Relaxed structures: Fe3Co5Pt2

The amount of Ga in Fe3Co5Pt2 was varied, by putting it in place of one Fe atom (site 1 of 2) in cells of 40 and 20 atoms. In each cell the atoms and the lattice relaxed.

Ga substituting for Fe (site 1 of 2) in Fe3Co5Pt2 (P4/mmm), 8.33% Ga, spin-polarized, relaxed in PBE:
{"group": "I4mm", "cell": {"a": 5.593, "c": 31.496}, "sites": [["Co", "8c", 0.2464, 0.2464, 0.8871], ["Co", "8c", 0.2473, 0.2473, 0.795], ["Co", "8c", 0.2489, 0.2489, 0.0003], ["Co", "8c", 0.2495, 0.2495, 0.6137], ["Co", "8c", 0.2497, 0.2497, 0.2039], ["Fe", "2a", 0, 0, 0.1571], ["Fe", "2a", 0, 0, 0.2497], ["Fe", "2a", 0, 0, 0.6574], ["Fe", "2a", 0, 0, 0.7497], ["Fe", "2a", 0, 0, 0.8424], ["Fe", "4b", 0, 0.5, 0.1573], ["Fe", "4b", 0, 0.5, 0.2496], ["Fe", "4b", 0, 0.5, 0.3428], ["Ga", "2a", 0, 0, 0.3419], ["Pt", "2a", 0, 0, 0.0567], ["Pt", "2a", 0, 0, 0.4442], ["Pt", "2a", 0, 0, 0.5564], ["Pt", "2a", 0, 0, 0.9439], ["Pt", "4b", 0, 0.5, 0.0565], ["Pt", "4b", 0, 0.5, 0.4439]]}

Ga substituting for Fe (site 1 of 2) in Fe3Co5Pt2 (P4/mmm), 16.7% Ga, spin-polarized, relaxed in PBE:
20
Lattice="-2.7926 2.7926 0 -2.7926 -2.7926 0 2.7926 0 15.8197" pbc="T T T"
Co -1.396 -1.396 0.022
Co -1.396 1.396 0.022
Pt -2.793 0 1.794
Pt 0 0 1.791
Co -1.396 -1.396 3.596
Co -1.396 1.396 3.596
Fe -2.793 0 4.973
Fe 0 0 4.975
Co -1.396 -1.396 6.442
Co -1.396 1.396 6.442
Fe -2.793 0 7.883
Fe 0 0 7.891
Co -1.396 -1.396 9.304
Co -1.396 1.396 9.304
Ga 0 0 10.81
Fe -2.793 0 10.851
Co -1.396 -1.396 12.281
Co -1.396 1.396 12.281
Pt -2.793 0 14.061
Pt 0 0 14.057
